Computed properties of MgHg4Zn3Se8 (P3m1)

This crystal was derived from MgHg4Zn3S8 (P3m1; itself made from ZnS by substitution) by replacing S by Se.

We optimised the atoms and lattice with plane-wave HSE06 in VASP, keeping the symmetry. We then ran G0W0@r2SCAN (VASP) on the result. For comparison we relaxed it with r2SCAN (VASP).

Computing times, on virtual CPUs of a shared Intel Xeon server
Method | k-points | One run
HSE06 (VASP) | 4×4×1 | 6.5 min on 16 CPUs
r2SCAN (VASP) | 7×7×1 | 5 min on 6 CPUs
G0W0@r2SCAN (VASP) | 3×3×1 | 30 min on 16 CPUs
One run is the wall time to compute the 16-atom cell from scratch, at fixed geometry with those k-points, plus any analysis of its bands, orbitals and charges, which differs between methods. Semilocal runs correct the energies, forces and stresses of HSE06 (VASP) for a coarse k-mesh, and a single run's time leaves them out.

The G0W0@r2SCAN gap is rough, as its basis and k-mesh aren't fully converged. Spin-orbit coupling is left out of the properties listed below, though the crystal holds Hg. The HSE06 k-mesh is coarse, which can put its gap about 0.05 eV off.

Trigonal, P3m1 (No. 156), with a = 4.217 Å, c = 27.697 Å
Mg 1a (0, 0, 0.9991)
Se 1a (0, 0, 0.5883), 1c (2/3, 1/3, 0.9696), 1b (1/3, 2/3, 0.2251), 1c (2/3, 1/3, 0.3404), 1b (1/3, 2/3, 0.8367), 1b (1/3, 2/3, 0.4735), 1c (2/3, 1/3, 0.7213), 1a (0, 0, 0.0919)
Zn 1b (1/3, 2/3, 0.7475), 1c (2/3, 1/3, 0.2512), 1a (0, 0, 0.4993)
Hg 1b (1/3, 2/3, 0.1294), 1c (2/3, 1/3, 0.8739), 1b (1/3, 2/3, 0.3777), 1c (2/3, 1/3, 0.6254)

Property | HSE06 | G0W0@r2SCAN | r2SCAN
Band gap (eV) | 0.83 | 0.69 | 0.31
Formation energy (eV/atom) | −0.630 | n/a | −0.588
Volume per atom (Å³) | 26.66 | n/a | 26.50
Harmonic-mean electron mass (m_e) | n/a | n/a | 0.044

In HSE06 the valence edge is mainly Se p; the conduction edge is mainly Hg s and Se s. PBEsol in the program VASP disagrees on the band gap, giving 0.00 eV. Local-orbital PBEsol+D3(BJ) in the program SIESTA disagrees on the band gap, giving 0.05 eV.

At 0 K, the machine-learned potential PET-MAD-S 1.6 finds no imaginary vibration in a supercell of 64 atoms.